Relaxed structures: K2LiAlH6

One point defect at a time was put into K2LiAlH6: H vacancy; Li vacancy; K vacancy. The perfect cell has 40 atoms. Its lattice was held, and the atoms relaxed.

K2LiAlH6 (Fm-3m), relaxed in mBEEF (VASP):
{"group": "Fm-3m", "cell": {"a": 7.896}, "sites": [["Al", "4b", 0, 0, 0.5], ["H", "24e", 0, 0, 0.2744], ["K", "8c", 0.25, 0.25, 0.25], ["Li", "4a", 0, 0, 0]]}

K2LiAlH6 (Fm-3m), relaxed in vdW-DF2 (SIESTA):
{"group": "Fm-3m", "cell": {"a": 7.898}, "sites": [["Al", "4b", 0, 0, 0.5], ["H", "24e", 0, 0, 0.2717], ["K", "8c", 0.25, 0.25, 0.25], ["Li", "4a", 0, 0, 0]]}

A neutral H vacancy in K2LiAlH6 (Fm-3m), 40-atom cell, spin-polarized, relaxed in r2SCAN (VASP):
{"group": "P4mm", "cell": {"a": 7.762, "c": 7.762}, "sites": [["Al", "1a", 0, 0, 0.5], ["Al", "1b", 0.5, 0.5, 0.4968], ["Al", "2c", 0, 0.5, 0.9997], ["H", "1a", 0, 0, 0.2713], ["H", "1a", 0, 0, 0.7286], ["H", "1b", 0.5, 0.5, 0.2724], ["H", "2c", 0, 0.5, 0.2275], ["H", "2c", 0, 0.5, 0.7717], ["H", "4e", 0, 0.228, 0.4999], ["H", "4e", 0, 0.2716, 0.9993], ["H", "4f", 0.2292, 0.5, 0.9996], ["H", "4f", 0.2705, 0.5, 0.5004], ["K", "4d", 0.2483, 0.2483, 0.2493], ["K", "4d", 0.2492, 0.2492, 0.7495], ["Li", "1a", 0, 0, 0.9964], ["Li", "1b", 0.5, 0.5, 0.011], ["Li", "2c", 0, 0.5, 0.501]]}

A neutral H vacancy in K2LiAlH6 (Fm-3m), 40-atom cell, spin-polarized, relaxed in PBEsol (VASP):
{"group": "P4mm", "cell": {"a": 7.713, "c": 7.713}, "sites": [["Al", "1a", 0, 0, 0.5001], ["Al", "1b", 0.5, 0.5, 0.4974], ["Al", "2c", 0, 0.5, 0.9997], ["H", "1a", 0, 0, 0.2683], ["H", "1a", 0, 0, 0.7314], ["H", "1b", 0.5, 0.5, 0.2706], ["H", "2c", 0, 0.5, 0.2303], ["H", "2c", 0, 0.5, 0.769], ["H", "4e", 0, 0.2308, 0.4998], ["H", "4e", 0, 0.2688, 0.9997], ["H", "4f", 0.2322, 0.5, 0.9994], ["H", "4f", 0.2678, 0.5, 0.5012], ["K", "4d", 0.2483, 0.2483, 0.2493], ["K", "4d", 0.2487, 0.2487, 0.7495], ["Li", "1a", 0, 0, 0.9987], ["Li", "1b", 0.5, 0.5, 0.0091], ["Li", "2c", 0, 0.5, 0.4994]]}

A neutral H vacancy in K2LiAlH6 (Fm-3m), 40-atom cell, spin-polarized, relaxed in vdW-DF2 (SIESTA):
{"group": "P4mm", "cell": {"a": 7.898, "c": 7.898}, "sites": [["Al", "1a", 0, 0, 0.5003], ["Al", "1b", 0.5, 0.5, 0.4981], ["Al", "2c", 0, 0.5, 0.9993], ["H", "1a", 0, 0, 0.2711], ["H", "1a", 0, 0, 0.7294], ["H", "1b", 0.5, 0.5, 0.2741], ["H", "2c", 0, 0.5, 0.226], ["H", "2c", 0, 0.5, 0.7722], ["H", "4e", 0, 0.2275, 0.5], ["H", "4e", 0, 0.2719, 0.9992], ["H", "4f", 0.2306, 0.5, 0.9989], ["H", "4f", 0.2685, 0.5, 0.5001], ["K", "4d", 0.2479, 0.2479, 0.2496], ["K", "4d", 0.2492, 0.2492, 0.749], ["Li", "1a", 0, 0, 0.9972], ["Li", "1b", 0.5, 0.5, 0.017], ["Li", "2c", 0, 0.5, 0.4996]]}

A neutral Li vacancy in K2LiAlH6 (Fm-3m), 40-atom cell, relaxed in r2SCAN (VASP):
{"group": "Pm-3m", "cell": {"a": 7.762}, "sites": [["Al", "1b", 0.5, 0.5, 0.5], ["Al", "3d", 0, 0, 0.5], ["H", "6e", 0, 0, 0.2829], ["H", "6f", 0.272, 0.5, 0.5], ["H", "12h", 0, 0.2318, 0.5], ["K", "8g", 0.245, 0.245, 0.245], ["Li", "3c", 0, 0.5, 0.5]]}

A neutral Li vacancy in K2LiAlH6 (Fm-3m), 40-atom cell, relaxed in PBEsol (VASP):
{"group": "Pm-3m", "cell": {"a": 7.713}, "sites": [["Al", "1b", 0.5, 0.5, 0.5], ["Al", "3d", 0, 0, 0.5], ["H", "6e", 0, 0, 0.2796], ["H", "6f", 0.2691, 0.5, 0.5], ["H", "12h", 0, 0.2346, 0.5], ["K", "8g", 0.2451, 0.2451, 0.2451], ["Li", "3c", 0, 0.5, 0.5]]}

A neutral Li vacancy in K2LiAlH6 (Fm-3m), 40-atom cell, relaxed in mBEEF (VASP):
{"group": "Pm-3m", "cell": {"a": 7.896}, "sites": [["Al", "1b", 0.5, 0.5, 0.5], ["Al", "3d", 0, 0, 0.5], ["H", "6e", 0, 0, 0.2875], ["H", "6f", 0.2749, 0.5, 0.5], ["H", "12h", 0, 0.2297, 0.5], ["K", "8g", 0.245, 0.245, 0.245], ["Li", "3c", 0, 0.5, 0.5]]}

A neutral Li vacancy in K2LiAlH6 (Fm-3m), 40-atom cell, relaxed in vdW-DF2 (SIESTA):
{"group": "Pm-3m", "cell": {"a": 7.898}, "sites": [["Al", "1b", 0.5, 0.5, 0.5], ["Al", "3d", 0, 0, 0.5], ["H", "6e", 0, 0, 0.2847], ["H", "6f", 0.2722, 0.5, 0.5], ["H", "12h", 0, 0.2323, 0.5], ["K", "8g", 0.2447, 0.2447, 0.2447], ["Li", "3c", 0, 0.5, 0.5]]}

A neutral K vacancy in K2LiAlH6 (Fm-3m), 40-atom cell, relaxed in r2SCAN (VASP):
{"group": "P-43m", "cell": {"a": 7.762}, "sites": [["Al", "4e", 0.2528, 0.2528, 0.7472], ["H", "12i", 0.0224, 0.2506, 0.7494], ["H", "12i", 0.2467, 0.2467, 0.5219], ["K", "1a", 0, 0, 0], ["K", "3c", 0, 0.5, 0.5], ["K", "3d", 0, 0, 0.5], ["Li", "4e", 0.2629, 0.2629, 0.2629]]}

A neutral K vacancy in K2LiAlH6 (Fm-3m), 40-atom cell, relaxed in PBEsol (VASP):
{"group": "P-43m", "cell": {"a": 7.713}, "sites": [["Al", "4e", 0.2524, 0.2524, 0.7476], ["H", "12i", 0.0189, 0.2499, 0.7501], ["H", "12i", 0.2459, 0.2459, 0.5196], ["K", "1a", 0, 0, 0], ["K", "3c", 0, 0.5, 0.5], ["K", "3d", 0, 0, 0.5], ["Li", "4e", 0.2603, 0.2603, 0.2603]]}

A neutral K vacancy in K2LiAlH6 (Fm-3m), 40-atom cell, relaxed in vdW-DF2 (SIESTA):
{"group": "P-43m", "cell": {"a": 7.898}, "sites": [["Al", "4e", 0.2535, 0.2535, 0.7465], ["H", "12i", 0.0235, 0.251, 0.749], ["H", "12i", 0.2468, 0.2468, 0.5208], ["K", "1a", 0, 0, 0], ["K", "3c", 0, 0.5, 0.5], ["K", "3d", 0, 0, 0.5], ["Li", "4e", 0.264, 0.264, 0.264]]}
